Relaxed structures from a DFT study of interstitial Ru in Ta3N5 (Cmcm)

They can include metastable forms and reference structures, such as a clean host or a free molecule. Learned potentials proposed many of the starting structures, and made any amorphous part.

A periodic cell (N50RuTa30, charge +6, atomic moments summing to 1.8 μB), relaxed in r2SCAN:
81
Lattice="0 -10.2616 0 0 0 10.2984 -9.6807 -5.1308 0" pbc="T T T"
Ru -5.807 -10.212 0.139
Ta -9.617 -6.489 0.646
Ta -1.99 -6.487 0.647
Ta -7.9 -11.795 0.748
Ta -3.71 -11.808 0.741
N -7.718 -7.235 0.687
N -3.898 -7.235 0.681
Ta -5.802 -6.488 0.676
N -5.808 -12.141 0.764
N -0.087 -7.077 0.778
N -1.844 -1.946 0.777
N -9.622 -14.907 1.214
N -7.427 -9.813 1.193
N -4.177 -9.818 1.188
N -5.806 -4.622 1.209
N -2.009 -4.646 1.215
N -7.765 -12.729 2.558
Ta -0.074 -8.296 2.619
Ta -7.722 -8.239 2.634
Ta -3.899 -8.243 2.628
N -9.641 -7.588 2.574
N -1.98 -7.6 2.569
N -5.809 -7.479 2.579
Ta -5.815 -3.155 2.629
Ta -1.867 -3.161 2.621
N -3.857 -2.462 2.557
N -7.753 -9.786 3.901
N -3.857 -9.786 3.901
N -0.008 -9.786 3.937
N -1.904 -4.655 3.935
N -5.8 -4.645 3.932
N -5.811 -12.225 4.371
N -7.742 -7.113 4.389
N -3.877 -7.113 4.388
N -0.004 -7.107 4.372
N -1.938 -1.978 4.372
Ta -5.806 -6.498 4.537
Ta -1.927 -6.501 4.543
Ta -0.01 -1.371 4.542
Ta -7.755 -11.639 4.555
Ta -3.869 -11.639 4.551
Ta -7.745 -8.876 5.745
Ta -3.862 -8.876 5.739
Ta -9.673 -14.009 5.765
Ta -5.809 -3.742 5.768
Ta -1.94 -3.745 5.765
N -7.734 -13.388 5.915
N -5.804 -8.283 5.918
N -1.928 -8.278 5.927
N -3.878 -3.126 5.918
N -0.001 -3.145 5.929
N -7.762 -10.722 6.385
N -3.856 -10.722 6.384
N -5.815 -5.599 6.379
N -1.92 -5.596 6.367
N -0.037 -0.466 6.371
N -5.806 -13.01 7.74
N -9.626 -12.906 7.736
Ta -7.704 -12.237 7.701
Ta -3.903 -12.24 7.697
N -7.75 -7.8 7.729
N -3.859 -7.793 7.728
Ta -5.802 -7.084 7.671
Ta -1.846 -7.097 7.679
N -1.983 -2.655 7.734
Ta -0.082 -1.97 7.676
N -9.599 -5.633 9.084
N -5.813 -5.646 9.099
N -1.996 -5.634 9.083
N -7.472 -10.713 9.161
N -4.152 -10.72 9.158
Ta -7.892 -8.762 9.487
Ta -3.727 -8.773 9.479
N -1.858 -8.335 9.509
N -0.078 -3.201 9.512
N -7.725 -13.331 9.617
N -5.805 -8.392 9.564
Ta -5.816 -3.785 9.638
N -3.888 -3.072 9.611
Ta -9.638 -14.062 9.651
Ta -1.983 -3.8 9.652

A periodic cell (N50RuTa30, charge +5, atomic moments summing to 0.9 μB), relaxed in r2SCAN:
81
Lattice="0 -10.2616 0 0 0 10.2984 -9.6807 -5.1308 0" pbc="T T T"
Ta -7.737 -11.635 0.6
Ta -3.869 -11.637 0.605
Ta -5.742 -6.543 0.591
Ta -1.927 -6.506 0.615
Ta -0.054 -1.411 0.592
N -9.666 -12.286 0.725
N -5.816 -12.283 0.724
N -3.846 -7.08 0.776
N -1.954 -1.941 0.779
N -7.739 -6.82 1.037
N -7.736 -9.73 1.131
N -3.858 -9.784 1.2
N -1.942 -4.651 1.198
N -9.313 -14.92 1.306
N -6.167 -4.659 1.298
Ta -9.666 -13.266 2.566
Ta -5.825 -13.274 2.564
N -7.746 -12.447 2.567
Ta -7.752 -8.358 2.565
Ta -3.863 -8.288 2.568
N -5.775 -7.667 2.569
N -1.905 -7.553 2.567
Ru -7.742 -5.296 2.574
Ta -1.953 -3.156 2.567
N -0.023 -2.551 2.569
N -3.902 -2.456 2.566
N -9.313 -14.922 3.826
N -6.162 -4.665 3.824
N -3.85 -9.783 3.936
N -1.934 -4.651 3.939
N -7.722 -9.731 4.007
N -7.742 -6.825 4.107
N -9.667 -12.291 4.405
N -5.817 -12.289 4.409
N -3.845 -7.078 4.356
N -1.957 -1.943 4.355
Ta -7.739 -11.639 4.534
Ta -3.872 -11.635 4.527
Ta -5.745 -6.546 4.538
Ta -1.929 -6.508 4.522
Ta -0.059 -1.412 4.539
Ta -9.674 -13.987 5.819
Ta -3.877 -8.91 5.764
N -9.63 -8.215 5.833
N -5.845 -8.218 5.841
Ta -1.924 -3.782 5.766
Ta -5.804 -3.724 5.818
N -7.737 -13.373 5.915
Ta -7.743 -8.956 5.858
N -1.941 -8.299 5.896
N -3.854 -3.175 5.898
N -5.693 -5.591 6.33
N -0.11 -0.459 6.33
N -3.927 -10.75 6.373
N -7.764 -10.745 6.423
N -1.884 -5.617 6.378
N -5.793 -13.035 7.716
Ta -7.733 -12.31 7.715
Ta -3.814 -12.275 7.719
N -0.001 -7.909 7.718
N -7.739 -7.775 7.717
N -3.9 -7.827 7.717
Ta -9.678 -7.073 7.716
Ta -5.787 -7.076 7.713
Ta -1.974 -7.143 7.717
N -1.89 -2.694 7.716
N -7.742 -10.747 9.015
N -3.916 -10.747 9.056
N -5.68 -5.589 9.1
N -1.878 -5.616 9.056
N -0.107 -0.459 9.103
N -7.739 -13.376 9.517
N -1.943 -8.302 9.541
N -3.854 -3.17 9.539
Ta -9.677 -13.985 9.62
Ta -7.74 -8.956 9.567
N -9.629 -8.215 9.601
N -5.85 -8.216 9.596
Ta -5.808 -3.726 9.62
Ta -3.876 -8.905 9.675
Ta -1.924 -3.778 9.667

A periodic cell (N50RuTa30, charge +3, atomic moments summing to 0.9 μB), relaxed in r2SCAN:
81
Lattice="0 -10.2616 0 0 0 10.2984 -9.6807 -5.1308 0" pbc="T T T"
Ta -0.074 -1.452 0.448
Ta -7.729 -11.682 0.6
Ta -3.884 -11.645 0.593
Ta -5.771 -6.509 0.593
Ta -1.944 -6.513 0.621
N -5.807 -12.264 0.748
N 0 -7.148 0.746
N -3.863 -7.121 0.753
N -1.951 -1.976 0.758
N -7.755 -7.012 0.868
N -9.529 -14.938 1.246
N -7.725 -9.816 1.17
N -3.861 -9.804 1.212
N -5.883 -4.671 1.23
N -1.917 -4.655 1.212
N -7.739 -12.665 2.566
Ta -7.646 -8.38 2.565
Ta -3.86 -8.288 2.566
Ta -0.001 -8.164 2.566
N -5.781 -7.645 2.565
N -9.617 -7.527 2.568
N -1.934 -7.548 2.566
Ru -8.433 -5.82 2.567
Ta -5.8 -3.123 2.565
Ta -1.954 -3.112 2.565
N -3.862 -2.499 2.565
N -9.516 -14.938 3.889
N -3.854 -9.804 3.922
N -5.873 -4.67 3.903
N -1.916 -4.654 3.922
N -7.746 -9.815 3.961
N -7.754 -7.018 4.267
N -5.807 -12.263 4.379
N -3.864 -7.122 4.377
N -0.002 -7.146 4.384
N -1.95 -1.977 4.37
Ta -7.732 -11.682 4.535
Ta -3.884 -11.646 4.539
Ta -5.771 -6.509 4.542
Ta -1.944 -6.512 4.516
Ta -0.073 -1.454 4.685
Ta -7.732 -8.961 5.788
Ta -3.88 -8.913 5.759
Ta -0.004 -8.883 5.798
Ta -5.802 -3.777 5.769
Ta -1.96 -3.811 5.774
N -7.74 -13.426 5.904
N -9.669 -8.291 5.895
N -5.828 -8.297 5.883
N -1.934 -8.314 5.895
N -3.869 -3.191 5.901
N -7.726 -10.768 6.391
N -3.894 -10.768 6.366
N -5.79 -5.631 6.364
N -1.93 -5.645 6.373
N -0.072 -0.477 6.404
N -9.679 -13.034 7.714
N -5.798 -12.996 7.715
Ta -7.715 -12.32 7.714
Ta -3.853 -12.297 7.716
N -3.883 -7.863 7.717
N -7.748 -7.841 7.715
Ta -9.676 -7.174 7.718
Ta -5.812 -7.162 7.716
Ta -1.958 -7.182 7.717
N -1.928 -2.73 7.717
N -7.755 -10.771 9.037
N -0.063 -0.476 9.029
N -3.888 -10.767 9.063
N -5.786 -5.631 9.067
N -1.931 -5.644 9.058
N -7.741 -13.426 9.525
N -9.667 -8.291 9.54
N -1.935 -8.314 9.539
N -3.87 -3.192 9.534
Ta -7.733 -8.966 9.636
Ta -0.005 -8.879 9.639
N -5.831 -8.3 9.551
Ta -3.882 -8.912 9.671
Ta -5.805 -3.777 9.657
Ta -1.963 -3.81 9.656

A periodic cell (N50RuTa30, charge +3, atomic moments summing to 0.9 μB), relaxed in r2SCAN:
81
Lattice="0 -10.2616 0 0 0 10.2984 -9.6807 -5.1308 0" pbc="T T T"
Ta -7.756 -11.632 0.648
Ta -3.897 -11.628 0.645
Ta -5.813 -6.498 0.626
Ta -1.94 -6.5 0.646
Ta -0.024 -1.367 0.622
N -5.831 -12.238 0.787
N -7.762 -7.085 0.797
N -3.881 -7.093 0.795
N -0.006 -7.105 0.789
N -1.962 -1.96 0.799
N -7.753 -9.769 1.25
N -3.889 -9.777 1.247
N -1.962 -4.646 1.246
N -0.042 -9.778 1.256
N -5.808 -4.648 1.26
N -7.762 -12.638 2.608
Ta -7.767 -8.267 2.558
Ta -3.847 -8.268 2.569
Ta -0.006 -8.264 2.597
N -5.809 -7.587 2.604
N -1.916 -7.584 2.6
Ta -5.853 -3.139 2.608
Ta -2.014 -3.137 2.57
N -3.932 -2.46 2.61
N -0.035 -2.457 2.602
N -9.519 -14.923 3.989
N -3.917 -9.765 3.958
N -7.75 -9.744 3.964
N -6.017 -4.668 3.99
N -1.913 -4.633 3.955
N -3.825 -7.075 4.385
N -7.764 -7.03 4.399
N -2.014 -1.953 4.393
Ta -0.116 -1.47 4.437
N -5.841 -12.273 4.474
Ta -7.756 -11.596 4.512
Ta -3.92 -11.607 4.547
N -0.005 -7.139 4.467
Ta -5.719 -6.61 4.453
Ta -1.916 -6.469 4.55
Ru -7.763 -5.121 5.183
Ta -7.766 -8.9 5.84
Ta -3.924 -8.899 5.806
Ta -1.92 -3.762 5.805
Ta -0.122 -8.762 5.902
N -5.835 -8.231 5.886
Ta -5.723 -3.633 5.922
N -0.001 -3.1 5.882
N -7.76 -13.481 5.958
N -2.016 -8.288 5.966
N -3.826 -3.154 5.961
N -7.772 -10.757 6.385
N -3.927 -10.735 6.398
N -9.53 -5.573 6.361
N -5.988 -5.576 6.362
N -1.923 -5.603 6.397
N -5.806 -12.91 7.749
N -7.757 -7.864 7.744
N -0.032 -7.781 7.748
Ta -9.668 -7.102 7.748
N -1.909 -2.644 7.744
Ta -7.755 -12.228 7.798
Ta -3.825 -12.229 7.785
N -3.925 -7.786 7.754
Ta -5.835 -7.105 7.756
Ta -1.995 -7.1 7.786
N -7.768 -10.731 9.104
N -3.876 -10.723 9.109
N -5.805 -5.59 9.097
N -1.954 -5.591 9.108
N -0.024 -0.459 9.092
N -7.76 -13.412 9.557
N -5.833 -8.265 9.566
N -1.96 -8.275 9.559
N -3.877 -3.146 9.553
N -0.009 -3.132 9.566
Ta -7.765 -8.866 9.712
Ta -3.9 -8.869 9.709
Ta -0.028 -8.872 9.725
Ta -5.816 -3.739 9.731
Ta -1.943 -3.741 9.713

A periodic cell (N50RuTa30), relaxed in r2SCAN:
81
Lattice="0 -10.2616 0 0 0 10.2984 -9.6807 -5.1308 0" pbc="T T T"
Ta -7.761 -11.619 0.631
Ta -3.904 -11.605 0.637
Ta -1.954 -6.551 0.609
Ta -5.829 -6.49 0.636
Ta -0.008 -1.353 0.639
N -1.962 -1.959 0.73
N -5.832 -12.229 0.756
N -7.766 -7.094 0.756
N -3.898 -7.098 0.759
N -0.018 -7.095 0.768
N -7.771 -9.77 1.236
N -3.895 -9.767 1.232
N -0.026 -9.768 1.229
N -1.971 -4.658 1.181
N -5.818 -4.639 1.236
Ta -1.971 -3.099 2.502
N -7.764 -12.678 2.589
Ta -7.794 -8.227 2.588
Ta -3.918 -8.248 2.592
Ta -0.018 -8.244 2.597
N -1.963 -7.554 2.553
N -5.84 -7.547 2.586
Ta -5.825 -3.094 2.588
N -3.893 -2.415 2.557
N -0.029 -2.419 2.552
N -7.78 -9.767 3.927
N -3.901 -9.779 3.908
N -0.011 -9.779 3.908
N -1.946 -4.672 3.864
N -5.832 -4.635 3.926
N -1.955 -2.14 4.294
N -5.799 -12.206 4.387
N -7.801 -7.084 4.393
N -3.896 -7.105 4.41
N -0.031 -7.111 4.411
Ta -1.958 -6.458 4.444
Ta -7.723 -11.626 4.539
Ta -5.866 -6.49 4.539
Ta -3.809 -11.615 4.571
Ta -0.097 -1.35 4.571
Ta -1.956 -3.756 5.733
Ta -9.666 -13.987 5.758
Ta -7.779 -8.879 5.758
Ta -3.939 -8.85 5.751
Ta -5.819 -3.748 5.763
N -7.73 -13.373 5.897
N -5.87 -8.247 5.905
N -3.88 -3.174 5.942
N -1.958 -8.593 5.986
N -0.034 -3.176 5.954
N -1.965 -5.678 6.309
N -7.743 -10.727 6.38
N -4.111 -10.711 6.418
N -9.494 -5.586 6.419
N -5.846 -5.597 6.378
Ru -1.963 -10.679 6.548
N -1.957 -2.41 7.622
N -5.864 -12.995 7.74
Ta -7.753 -12.257 7.718
N -3.892 -7.804 7.717
N -0.017 -7.801 7.707
Ta -5.829 -7.125 7.726
Ta -1.945 -7.117 7.743
Ta -3.944 -12.27 7.761
N -7.729 -7.851 7.75
Ta -9.645 -7.144 7.772
N -1.945 -5.605 9.043
N -7.755 -10.739 9.084
N -3.929 -10.733 9.094
N -9.666 -5.601 9.095
N -5.848 -5.609 9.085
N -7.772 -13.414 9.549
N -1.954 -8.269 9.546
N -3.883 -3.183 9.51
N -0.032 -3.178 9.517
N -5.823 -8.286 9.553
Ta -7.755 -8.891 9.683
Ta -3.913 -8.878 9.677
Ta -0.008 -8.881 9.687
Ta -5.846 -3.762 9.684
Ta -1.964 -3.774 9.721

A periodic cell (N50RuTa30, atomic moments summing to 1.7 μB), relaxed in r2SCAN:
81
Lattice="0 -10.2616 0 0 0 10.2984 -9.6807 -5.1308 0" pbc="T T T"
Ta -7.76 -11.622 0.628
Ta -3.894 -11.61 0.614
Ta -5.835 -6.493 0.625
Ta -1.956 -6.522 0.608
Ta -0.018 -1.35 0.615
N -5.823 -12.226 0.765
N -7.777 -7.098 0.766
N -3.898 -7.091 0.75
N -0.021 -7.093 0.756
N -1.959 -1.958 0.77
N -7.749 -9.776 1.234
N -3.881 -9.768 1.226
N -0.033 -9.768 1.23
N -5.821 -4.644 1.232
N -1.971 -4.635 1.227
N -7.777 -12.684 2.576
Ta -7.771 -8.239 2.581
Ta -3.909 -8.241 2.568
Ta -0.031 -8.242 2.587
N -5.827 -7.549 2.574
N -1.961 -7.536 2.555
Ta -5.848 -3.106 2.578
Ta -1.965 -3.091 2.573
N -3.895 -2.417 2.596
N -0.027 -2.424 2.595
N -9.651 -14.9 3.904
N -7.787 -9.775 3.922
N -3.956 -9.769 3.901
N -5.837 -4.642 3.922
N -1.946 -4.625 3.896
N -5.848 -12.229 4.38
N -7.751 -7.103 4.381
N -3.882 -7.102 4.412
N -0.042 -7.104 4.418
N -1.958 -1.905 4.435
Ta -7.759 -11.627 4.542
Ta -3.907 -11.617 4.502
Ta -5.835 -6.492 4.542
Ta -1.959 -6.445 4.496
Ta -0.007 -1.355 4.516
Ta -3.94 -8.86 5.741
Ta -9.666 -13.993 5.756
Ta -7.774 -8.892 5.759
Ta -5.827 -3.758 5.761
Ta -1.958 -3.767 5.77
N -7.739 -13.386 5.907
N -5.861 -8.251 5.911
N -3.896 -3.169 5.913
N -0.013 -3.166 5.919
N -1.963 -8.557 5.967
Ru -1.956 -10.775 6.436
N -7.744 -10.738 6.378
N -4.115 -10.727 6.394
N -9.471 -5.596 6.401
N -5.827 -5.603 6.38
N -1.957 -5.634 6.37
N -1.952 -2.456 7.608
N -5.858 -12.996 7.737
Ta -7.758 -12.271 7.722
Ta -3.938 -12.288 7.742
N -7.733 -7.869 7.748
N -3.9 -7.823 7.723
N -0.016 -7.814 7.712
Ta -5.824 -7.138 7.722
Ta -1.946 -7.139 7.735
Ta -9.644 -7.154 7.754
N -7.767 -10.743 9.08
N -3.915 -10.74 9.083
N -5.859 -5.609 9.081
N -1.942 -5.595 9.053
N -0.002 -0.475 9.087
N -7.768 -13.42 9.55
N -3.88 -3.173 9.518
N -0.035 -3.172 9.524
N -5.827 -8.287 9.554
N -1.956 -8.285 9.551
Ta -7.761 -8.895 9.677
Ta -3.906 -8.876 9.67
Ta -0.018 -8.875 9.694
Ta -5.844 -3.764 9.679
Ta -1.964 -3.776 9.745

A periodic cell (N50RuTa30, charge -1, atomic moments summing to 0.8 μB), relaxed in r2SCAN:
81
Lattice="0 -10.2616 0 0 0 10.2984 -9.6807 -5.1308 0" pbc="T T T"
Ta -7.792 -11.658 0.609
Ta -3.838 -11.672 0.59
Ta -5.82 -6.571 0.632
Ta -9.674 -6.514 0.618
Ta -1.957 -6.517 0.625
N -7.761 -7.102 0.715
N -3.88 -7.106 0.713
N -5.813 -12.041 0.769
N -0.041 -7.124 0.764
N -1.91 -1.997 0.767
Ru -5.828 -9.739 1.016
N -7.951 -9.767 1.22
N -3.698 -9.777 1.217
N -0.01 -9.787 1.222
N -1.954 -4.659 1.223
N -5.819 -4.604 1.208
Ta -3.973 -8.211 2.543
N -7.759 -12.703 2.551
Ta -7.674 -8.208 2.554
Ta -0.048 -8.248 2.567
N -9.666 -7.555 2.582
N -1.972 -7.564 2.574
Ta -5.828 -3.127 2.586
Ta -1.925 -3.114 2.568
N -3.878 -2.435 2.555
N -5.819 -7.187 2.654
N -7.709 -9.76 3.916
N -3.914 -9.762 3.914
N -0.018 -9.783 3.917
N -1.937 -4.653 3.915
N -5.82 -4.603 3.957
N -5.819 -12.196 4.382
N -7.753 -7.096 4.414
N -3.881 -7.099 4.406
N -0.011 -7.098 4.369
N -1.944 -1.972 4.373
Ta -7.747 -11.616 4.512
Ta -3.884 -11.619 4.508
Ta -1.947 -6.503 4.519
Ta -0.004 -1.376 4.508
Ta -5.814 -6.49 4.555
Ta -7.753 -8.88 5.745
Ta -3.88 -8.886 5.737
Ta -0.01 -8.898 5.757
Ta -5.818 -3.752 5.779
Ta -1.944 -3.768 5.759
N -7.755 -13.417 5.895
N -5.813 -8.257 5.922
N -1.943 -8.298 5.908
N -3.877 -3.154 5.888
N -0.006 -3.168 5.902
N -7.751 -10.739 6.354
N -3.885 -10.74 6.353
N -5.814 -5.573 6.439
N -1.941 -5.615 6.367
N -0.019 -0.483 6.366
N -5.814 -12.928 7.723
Ta -7.747 -12.276 7.705
Ta -3.866 -12.281 7.698
N -7.758 -7.812 7.726
N -3.872 -7.808 7.733
N 0.001 -7.85 7.709
Ta -5.802 -7.118 7.723
Ta -1.915 -7.146 7.726
N -1.948 -2.723 7.706
Ta -0.015 -2.01 7.716
N -7.869 -10.761 9.034
N -3.776 -10.763 9.026
N -5.82 -5.609 9.063
N -1.93 -5.62 9.067
N -0.011 -0.487 9.064
N -1.915 -8.287 9.523
N -3.885 -3.156 9.547
N -0.04 -3.151 9.522
N -7.745 -13.415 9.552
Ta -7.794 -8.913 9.597
Ta -3.857 -8.917 9.603
N -5.82 -8.37 9.576
Ta -0.013 -8.905 9.685
Ta -5.825 -3.802 9.671
Ta -1.948 -3.775 9.682

A periodic cell (N50RuTa30, charge -2), relaxed in r2SCAN:
81
Lattice="0 -10.2616 0 0 0 10.2984 -9.6807 -5.1308 0" pbc="T T T"
Ta -7.772 -11.618 0.645
Ta -5.814 -6.535 0.619
Ta -1.951 -6.505 0.628
Ta 0 -1.377 0.626
N -5.825 -12.207 0.73
Ta -3.862 -11.629 0.656
N -7.755 -7.105 0.755
N -3.885 -7.104 0.762
N -0.027 -7.109 0.76
N -1.933 -1.976 0.761
N -7.748 -9.775 1.237
N -3.899 -9.777 1.239
N -0.02 -9.79 1.237
N -5.822 -4.657 1.176
N -1.931 -4.659 1.239
N -7.774 -12.71 2.545
Ta -5.839 -3.107 2.496
N -3.874 -2.444 2.538
Ta -7.768 -8.241 2.607
Ta -3.897 -8.24 2.616
Ta -0.021 -8.241 2.592
N -1.952 -7.558 2.58
N -5.823 -7.515 2.552
Ta -1.961 -3.11 2.59
N -0.013 -2.421 2.579
N -7.755 -9.769 3.908
N -3.886 -9.765 3.918
N -0.036 -9.786 3.926
N -1.93 -4.654 3.924
N -5.817 -4.626 3.897
N -5.816 -12.312 4.21
N -9.68 -12.236 4.391
N -7.76 -7.08 4.387
N -3.886 -7.078 4.387
N -1.967 -1.974 4.39
Ta -5.821 -6.453 4.535
Ta -1.919 -6.511 4.545
Ta -0.035 -1.382 4.546
Ta -7.669 -11.616 4.584
Ta -3.961 -11.614 4.592
Ta -5.815 -3.679 5.709
Ta -7.681 -8.894 5.761
Ta -3.953 -8.884 5.774
Ta -0.035 -8.891 5.759
Ta -1.926 -3.761 5.759
N -7.775 -13.452 5.938
N -9.676 -8.281 5.906
N -1.967 -8.282 5.896
N -5.819 -8.135 5.894
N -3.859 -3.177 5.939
N -7.963 -10.739 6.434
N -3.709 -10.73 6.437
N -1.914 -5.616 6.383
N -5.815 -5.53 6.379
N -0.044 -0.483 6.384
Ru -5.848 -10.96 6.553
N -5.812 -12.775 7.743
N -0.071 -7.887 7.737
N -7.738 -7.822 7.737
N -3.9 -7.818 7.729
Ta -9.671 -7.164 7.705
Ta -1.96 -7.16 7.709
Ta -5.812 -7.082 7.694
Ta -7.811 -12.313 7.776
N -1.89 -2.765 7.75
Ta -3.825 -2.045 7.79
N -7.8 -10.754 9.102
N -3.842 -10.751 9.102
N -5.814 -5.591 9.052
N -1.948 -5.627 9.079
N -0.026 -0.497 9.078
N -7.778 -13.467 9.545
N -5.816 -8.273 9.544
N -9.672 -8.301 9.554
N -1.969 -8.3 9.552
N -3.865 -3.193 9.566
Ta -7.753 -8.89 9.677
Ta -3.895 -8.897 9.695
Ta -0.047 -8.916 9.687
Ta -5.828 -3.766 9.681
Ta -1.927 -3.78 9.683

A periodic cell (N100RuTa60, charge +2), relaxed in r2SCAN:
161
Lattice="5.8084 -5.1308 10.2984 5.8084 -5.1308 -10.2984 13.553 5.1308 0" pbc="T T T"
Ta 15.471 -1.359 -9.677
N 13.554 -1.966 -9.533
N 5.962 -4.63 -9.068
Ru 7.046 -5.813 -7.723
Ta 9.688 -3.075 -7.724
Ta 13.554 -3.115 -7.724
N 11.622 -2.424 -7.723
N 15.505 -2.447 -7.723
N 5.964 -4.629 -6.377
N 9.646 -4.625 -6.385
N 13.552 -4.642 -6.374
N 15.491 0.489 -6.378
N 21.295 -1.88 -6.008
N 9.683 -1.958 -5.901
N 13.553 -1.966 -5.914
N 17.415 -1.947 -5.914
Ta 9.706 -6.477 -5.774
Ta 11.62 -1.361 -5.764
Ta 15.471 -1.359 -5.769
Ta 7.753 -1.349 -5.755
Ta 19.298 -1.412 -5.611
Ta 13.552 -3.761 -4.532
Ta 17.417 -3.773 -4.519
Ta 5.817 -3.734 -4.51
Ta 9.682 -3.744 -4.524
Ta 15.499 1.372 -4.536
N 3.876 -3.151 -4.396
N 11.62 -3.156 -4.39
N 15.496 -3.163 -4.395
N 7.751 -3.146 -4.382
N 19.378 -3.131 -4.382
N 13.555 1.971 -4.4
N 9.702 -5.608 -3.937
N 13.558 -5.609 -3.923
N 7.747 -0.471 -3.917
N 11.622 -0.479 -3.923
N 15.484 -0.482 -3.929
N 19.295 -0.452 -3.871
N 11.614 -7.841 -2.566
Ta 9.675 -7.135 -2.573
Ta 13.559 -7.141 -2.58
N 5.805 -2.711 -2.582
N 9.683 -2.695 -2.575
N 13.558 -2.699 -2.58
N 17.43 -2.705 -2.572
N 21.301 -2.691 -2.565
Ta 3.868 -2.005 -2.575
Ta 7.751 -2.011 -2.568
Ta 11.625 -2.016 -2.579
Ta 15.496 -2.022 -2.591
N 11.622 2.425 -2.576
N 15.493 2.44 -2.583
Ta 13.555 3.116 -2.629
Ta 19.363 -2.014 -2.519
N 15.499 -0.476 -1.25
N 9.676 -5.604 -1.23
N 13.555 -5.602 -1.232
N 17.431 -5.61 -1.226
N 21.294 -5.613 -1.219
N 3.897 -0.477 -1.211
N 7.75 -0.478 -1.225
N 11.626 -0.477 -1.23
N 19.363 -0.478 -1.21
N 9.684 -8.282 -0.752
N 13.559 -8.277 -0.766
N 7.742 -3.155 -0.76
N 11.619 -3.148 -0.762
N 15.49 -3.143 -0.762
N 9.687 1.967 -0.753
N 13.569 1.999 -0.766
N 19.363 -3.16 -0.748
N 3.86 -3.142 -0.741
Ta 11.624 -8.864 -0.639
Ta 5.81 -3.753 -0.609
Ta 9.682 -3.75 -0.619
Ta 13.548 -3.752 -0.624
Ta 17.425 -3.761 -0.616
Ta 21.307 -3.759 -0.613
Ta 15.503 1.334 -0.636
Ta 7.743 1.37 -0.617
Ta 11.608 1.358 -0.629
Ta 13.49 3.719 0.463
Ta 9.668 -6.483 0.615
Ta 13.563 -6.48 0.607
Ta 17.429 -6.492 0.617
Ta 7.754 -1.362 0.621
Ta 11.621 -1.359 0.625
Ta 15.49 -1.402 0.609
Ta 19.362 -1.369 0.634
Ta 3.897 -1.346 0.627
N 11.614 -7.091 0.76
N 15.492 -7.089 0.752
N 5.819 -1.962 0.766
N 9.689 -1.962 0.756
N 13.554 -1.967 0.758
N 17.428 -1.973 0.763
N 21.297 -1.967 0.761
N 11.607 3.183 0.766
N 15.486 3.251 0.86
N 5.825 -4.646 1.225
N 9.679 -4.637 1.224
N 13.55 -4.637 1.224
N 17.42 -4.645 1.226
N 21.298 -4.642 1.229
N 3.835 0.505 1.237
N 7.744 0.489 1.226
N 11.64 0.503 1.222
N 15.499 0.463 1.186
Ta 11.622 -8.145 2.574
N 9.676 -7.539 2.575
N 13.563 -7.51 2.575
Ta 5.84 -3.129 2.575
Ta 9.686 -3.103 2.575
Ta 13.549 -3.109 2.575
Ta 17.421 -3.115 2.575
Ta 21.297 -3.105 2.575
N 3.91 -2.504 2.574
N 7.763 -2.414 2.575
N 11.621 -2.407 2.575
N 15.488 -2.424 2.575
N 19.362 -2.427 2.575
Ta 15.585 1.909 2.575
Ta 11.627 2.043 2.575
N 13.61 2.729 2.576
N 5.826 -4.646 3.926
N 9.68 -4.637 3.926
N 13.55 -4.637 3.926
N 17.421 -4.645 3.924
N 11.64 0.503 3.929
N 15.5 0.463 3.964
N 11.614 -7.091 4.39
N 5.818 -1.962 4.384
N 9.688 -1.962 4.393
N 13.553 -1.967 4.392
N 17.428 -1.973 4.387
N 21.297 -1.967 4.389
Ta 9.668 -6.483 4.536
Ta 7.753 -1.362 4.529
Ta 11.62 -1.359 4.526
Ta 15.489 -1.402 4.542
Ta 19.362 -1.369 4.516
Ta 5.811 -3.753 5.759
Ta 9.683 -3.75 5.769
Ta 13.548 -3.752 5.774
Ta 17.425 -3.761 5.766
Ta 15.503 1.334 5.785
N 7.743 -3.155 5.911
N 3.861 -3.143 5.892
N 11.619 -3.147 5.912
N 15.491 -3.143 5.912
N 9.675 -5.604 6.38
N 11.627 -0.477 6.38
N 15.499 -0.476 6.4
N 19.362 -0.478 6.36
N 9.683 -2.695 7.725
N 13.557 -2.699 7.73
Ta 11.625 -2.016 7.73
Ta 15.495 -2.023 7.742
N 19.296 -0.452 9.021
N 11.619 -3.156 9.541
Ta 9.681 -3.744 9.673
